Al2InGaO6 (P-3m1)

Al2InGaO6 was built from Sc2InGaO6 (P-3m1; itself made from ScInO3 by substitution) by replacing Sc by Al.

We optimised the atoms and lattice with plane-wave PBEsol in VASP, keeping the symmetry. For comparison we relaxed it with the machine-learned potential MACE-MPA-0.

Computing times, on virtual CPUs of a shared server
Method | k-points | One run
PBEsol (VASP) | 8×8×2 | 62 s on 1 CPU
MACE-MPA-0 | n/a | under 1 s on 1 CPU
One run is the wall time to compute the 10-atom cell from scratch, at fixed geometry with those k-points, plus any analysis of its bands, orbitals and charges, which differs between methods.

In PBEsol, the valence edge lies off the points of symmetry and was only roughly located, which at times puts the hole mass 10% or more off.

{"space_group": "P-3m1 (No. 164)", "abc_angstrom": [3.163, 3.163, 11.836], "angles": [90, 90, 120], "sites": [["O", "2c", 0, 0, 0.2574], ["O", "2d", 0.6667, 0.3333, 0.0966], ["O", "2d", 0.6667, 0.3333, 0.4189], ["Al", "2d", 0.6667, 0.3333, 0.2576], ["Ga", "1b", 0, 0, 0.5], ["In", "1a", 0, 0, 0]]}

Al has 5 O at 1.83 to 1.91 Å; In has 6 O at 2.15 Å; Ga has 6 O at 2.06 Å.

Property | Method and value
Band gap (eV) | PBEsol gives 2.62
Formation energy (eV/atom) | PBEsol gives −2.425, MACE-MPA-0 gives −2.469
Volume per atom (Å³) | PBEsol gives 10.26, MACE-MPA-0 gives 10.53
Bulk modulus (GPa) | MACE-MPA-0 gives 188
Harmonic-mean electron mass (m_e) | PBEsol gives 0.278
Harmonic-mean hole mass (m_e) | PBEsol gives 1.52

In PBEsol the gap is indirect; the valence edge is mainly O p; the conduction edge is mainly O s, In s and Ga s.

At 0 K, MACE-MPA-0 finds no imaginary vibration in a supercell of 40 atoms.